Monoclinic SbAs7S12 from first principles

This crystal was derived from Sb2S3 (Pnma) by replacing 87.5% of the Sb by As in an ordered pattern.

We optimised the atoms and lattice with plane-wave PBE+D3(BJ) in VASP, keeping the symmetry. We then ran the hybrid PBE0@PBE (GPAW) on the result.

Computing times, on virtual CPUs of a shared server
Method | k-points | One run
PBE+D3(BJ) (VASP) | 2×6×2 | not given
GLLB-SC (GPAW) | 2×6×2 | 4.7 min on 2 CPUs
PBE0@PBE (GPAW) | 1×3×1 | 76 s on 4 CPUs
One run is the wall time to compute the 20-atom cell from scratch, at fixed geometry with those k-points, plus any analysis of its bands, orbitals and charges, which differs between methods.

The PBE0@PBE k-mesh misses a band edge, which was reached by a step of 0.49 eV along the PBE+D3(BJ) bands. The formation energy's elemental references include the S8 molecule.

The crystal is monoclinic (Pm). Its primitive cell in extended XYZ format, in Å:
20
Lattice="11.1638 0 -0.0292 0 3.5904 0 -0.0284 0 10.5392" pbc="T T T"
S 9.736 2.693 0.564
S 1.348 0.898 9.934
S 7.085 0.898 5.805
S 4.179 2.693 4.755
S 0.568 2.693 3.927
S 10.593 0.898 6.586
S 5.05 0.898 9.067
S 6.151 2.693 1.333
S 3.17 0.898 2.134
S 7.913 2.693 8.556
S 2.263 2.693 7.279
S 8.878 0.898 3.24
As 9.645 2.693 4.81
As 1.506 0.898 5.682
As 7.07 0.898 10.133
As 10.699 0.898 1.783
As 0.4 2.693 8.678
As 6.14 2.693 7.043
As 5.073 0.898 3.477
Sb 3.886 2.693 0.314

At 0 K, the machine-learned potential PET-MAD-S 1.6+D3(BJ) finds a vibration that is very soft or unstable. Its PBE+D3(BJ) energy of mixing from Sb2S3 and As2S3 in the Pnma structure is +6 meV/atom.

Property | PBE+D3(BJ) | PBE0@PBE
Band gap (eV) | 0.88 | 2.17
Formation energy (eV/atom) | −0.221 | n/a
Volume per atom (Å³) | 21.12 | n/a
Harmonic-mean electron mass (m_e) | 0.365 | n/a

In PBE+D3(BJ) the gap is indirect; the valence edge is mainly S p. The machine-learned potential PET-MAD-S 1.6+D3(BJ) disagrees on the volume per atom, giving 22.62 Å³.